Relaxed structures: PdAuIn2

In PdAuIn2, one Pd atom in 8 was replaced by Mn or Pt. All runs used one cell of 32 atoms, in which the atoms and the lattice relaxed.

PdAuIn2 (P4/mmm), relaxed in r2SCAN:
{"group": "P4/mmm", "cell": {"a": 3.359, "c": 6.625}, "sites": [["Au", "1b", 0, 0, 0.5], ["In", "2h", 0.5, 0.5, 0.2385], ["Pd", "1a", 0, 0, 0]]}

PdAuIn2 (P4/mmm), relaxed in PBEsol:
{"group": "P4/mmm", "cell": {"a": 3.333, "c": 6.589}, "sites": [["Au", "1b", 0, 0, 0.5], ["In", "2h", 0.5, 0.5, 0.2386], ["Pd", "1a", 0, 0, 0]]}

PdAuIn2 (P4/mmm), relaxed in r2SCAN+rVV10:
{"group": "P4/mmm", "cell": {"a": 3.338, "c": 6.596}, "sites": [["Au", "1b", 0, 0, 0.5], ["In", "2h", 0.5, 0.5, 0.2387], ["Pd", "1a", 0, 0, 0]]}

PdAuIn2 (P4/mmm), relaxed in HSE06:
{"group": "P4/mmm", "cell": {"a": 3.331, "c": 6.743}, "sites": [["Au", "1b", 0, 0, 0.5], ["In", "2h", 0.5, 0.5, 0.2374], ["Pd", "1a", 0, 0, 0]]}

Mn substituting for Pd in PdAuIn2 (P4/mmm), 1 in 8, spin-polarized, relaxed in r2SCAN:
{"group": "I4/mmm", "cell": {"a": 9.664, "c": 12.913}, "sites": [["Au", "4d", 0, 0.5, 0.25], ["Au", "4e", 0, 0, 0.2378], ["Au", "8f", 0.25, 0.25, 0.25], ["In", "16n", 0, 0.2472, 0.3795], ["In", "16n", 0, 0.2554, 0.1204], ["Mn", "2a", 0, 0, 0], ["Pd", "2b", 0, 0, 0.5], ["Pd", "4c", 0, 0.5, 0], ["Pd", "8h", 0.2487, 0.2487, 0]]}

Mn substituting for Pd in PdAuIn2 (P4/mmm), 1 in 8, spin-polarized, relaxed in PBEsol:
{"group": "I4/mmm", "cell": {"a": 9.502, "c": 12.981}, "sites": [["Au", "4d", 0, 0.5, 0.25], ["Au", "4e", 0, 0, 0.2457], ["Au", "8f", 0.25, 0.25, 0.25], ["In", "16n", 0, 0.2493, 0.38], ["In", "16n", 0, 0.2506, 0.1191], ["Mn", "2a", 0, 0, 0], ["Pd", "2b", 0, 0, 0.5], ["Pd", "4c", 0, 0.5, 0], ["Pd", "8h", 0.2499, 0.2499, 0.5]]}

Mn substituting for Pd in PdAuIn2 (P4/mmm), 1 in 8, spin-polarized, relaxed in r2SCAN+rVV10:
{"group": "I4/mmm", "cell": {"a": 9.589, "c": 12.874}, "sites": [["Au", "4d", 0, 0.5, 0.25], ["Au", "4e", 0, 0, 0.2403], ["Au", "8f", 0.25, 0.25, 0.25], ["In", "16n", 0, 0.2477, 0.3796], ["In", "16n", 0, 0.2544, 0.1203], ["Mn", "2a", 0, 0, 0], ["Pd", "2b", 0, 0, 0.5], ["Pd", "4c", 0, 0.5, 0], ["Pd", "8h", 0.2489, 0.2489, 0]]}

Mn substituting for Pd in PdAuIn2 (P4/mmm), 1 in 8, spin-polarized, relaxed in HSE06:
{"group": "I4/mmm", "cell": {"a": 9.684, "c": 12.948}, "sites": [["Au", "4d", 0, 0.5, 0.25], ["Au", "4e", 0, 0, 0.2338], ["Au", "8f", 0.25, 0.25, 0.25], ["In", "16n", 0, 0.2464, 0.3796], ["In", "16n", 0, 0.258, 0.1207], ["Mn", "2a", 0, 0, 0], ["Pd", "2b", 0, 0, 0.5], ["Pd", "4c", 0, 0.5, 0], ["Pd", "8h", 0.2485, 0.2485, 0]]}

Pt substituting for Pd in PdAuIn2 (P4/mmm), 1 in 8, relaxed in r2SCAN:
{"group": "I4/mmm", "cell": {"a": 9.49, "c": 13.296}, "sites": [["Au", "4d", 0, 0.5, 0.25], ["Au", "4e", 0, 0, 0.2575], ["Au", "8f", 0.25, 0.25, 0.25], ["In", "16n", 0, 0.2483, 0.1194], ["In", "16n", 0, 0.2515, 0.381], ["Pd", "2b", 0, 0, 0.5], ["Pd", "4c", 0, 0.5, 0], ["Pd", "8h", 0.2474, 0.2474, 0.5], ["Pt", "2a", 0, 0, 0]]}

Pt substituting for Pd in PdAuIn2 (P4/mmm), 1 in 8, relaxed in PBEsol:
{"group": "I4/mmm", "cell": {"a": 9.422, "c": 13.209}, "sites": [["Au", "4d", 0, 0.5, 0.25], ["Au", "4e", 0, 0, 0.2554], ["Au", "8f", 0.25, 0.25, 0.25], ["In", "16n", 0, 0.249, 0.1195], ["In", "16n", 0, 0.251, 0.3809], ["Pd", "2b", 0, 0, 0.5], ["Pd", "4c", 0, 0.5, 0], ["Pd", "8h", 0.2481, 0.2481, 0.5], ["Pt", "2a", 0, 0, 0]]}

Pt substituting for Pd in PdAuIn2 (P4/mmm), 1 in 8, relaxed in r2SCAN+rVV10:
{"group": "I4/mmm", "cell": {"a": 9.436, "c": 13.223}, "sites": [["Au", "4d", 0, 0.5, 0.25], ["Au", "4e", 0, 0, 0.2564], ["Au", "8f", 0.25, 0.25, 0.25], ["In", "16n", 0, 0.2487, 0.1195], ["In", "16n", 0, 0.2513, 0.3809], ["Pd", "2b", 0, 0, 0.5], ["Pd", "4c", 0, 0.5, 0], ["Pd", "8h", 0.2478, 0.2478, 0.5], ["Pt", "2a", 0, 0, 0]]}

Pt substituting for Pd in PdAuIn2 (P4/mmm), 1 in 8, relaxed in HSE06:
{"group": "I4/mmm", "cell": {"a": 9.466, "c": 13.384}, "sites": [["Au", "4d", 0, 0.5, 0.25], ["Au", "4e", 0, 0, 0.2557], ["Au", "8f", 0.25, 0.25, 0.25], ["In", "16n", 0, 0.2487, 0.1189], ["In", "16n", 0, 0.2511, 0.3814], ["Pd", "2b", 0, 0, 0.5], ["Pd", "4c", 0, 0.5, 0], ["Pd", "8h", 0.248, 0.248, 0.5], ["Pt", "2a", 0, 0, 0]]}
